Computed properties of MgPb2ZnTe4 (Cm)

MgPb2ZnTe4 was derived from MgCd2ZnTe4 (Cm; itself made from MgCdTe2 by substitution) by replacing Cd by Pb.

PBE: plane-wave DFT (VASP), gave the structure
HSE06: hybrid DFT (VASP), at the PBE geometry
PET-OMat-S: machine-learned potential, relaxed for itself

Computing times, on virtual CPUs of a shared server
Method | k-points | One run
PBE (VASP) | 6×6×3 | 2.6 min on 6 CPUs
r2SCAN (VASP) | 6×6×3 | 32 min on 8 CPUs
HSE06 (VASP) | 3×3×2 | 9.5 min on 6 CPUs
PET-OMat-S | n/a | under 1 s on 1 CPU
One run is the wall time to compute the 8-atom cell from scratch, at fixed geometry with those k-points, plus any analysis of its bands, orbitals and charges, which differs between methods.

An atom moved by 0.9 Å as the cell relaxed, so its bonds may not be those that it was built with. The cell's proportions changed by 42% as it relaxed. The HSE06 k-mesh misses a band edge, which was reached by a step of 0.38 eV along the PBE bands. Spin-orbit coupling is left out of the properties listed below, though the crystal holds Pb and Te. In PBE, the valence edge lies off the points of symmetry and was only roughly located, which at times puts the hole mass 10% or more off.

The crystal is monoclinic (Cm). Its primitive cell in POSCAR format:
MgPb2ZnTe4
1.0
8.6756 -2.2673 -1.0503
8.6756 2.2673 -1.0503
-2.6688 0 7.4099
Mg Zn Pb Te
1 1 2 4
Direct
0.2543 0.2543 0.815
0.7561 0.7561 0.3179
0.9772 0.9772 0.8774
0.4729 0.4729 0.3666
0.8165 0.8165 0.0539
0.0754 0.0754 0.639
0.3148 0.3148 0.5338
0.5829 0.5829 0.1465

At 0 K, PET-OMat-S finds no imaginary vibration in a supercell of 16 atoms.

Property | Method and value
Band gap (eV) | PBE gives 1.11, HSE06 gives 1.70
Formation energy (eV/atom) | PBE gives −0.484, PET-OMat-S gives −0.493
Volume per atom (Å³) | PBE gives 34.85, PET-OMat-S gives 34.87
Bulk modulus (GPa) | PET-OMat-S gives 31
Harmonic-mean electron mass (m_e) | PBE gives 0.195
Harmonic-mean hole mass (m_e) | PBE gives 0.68

In PBE the gap is indirect; the valence edge is mainly Te p.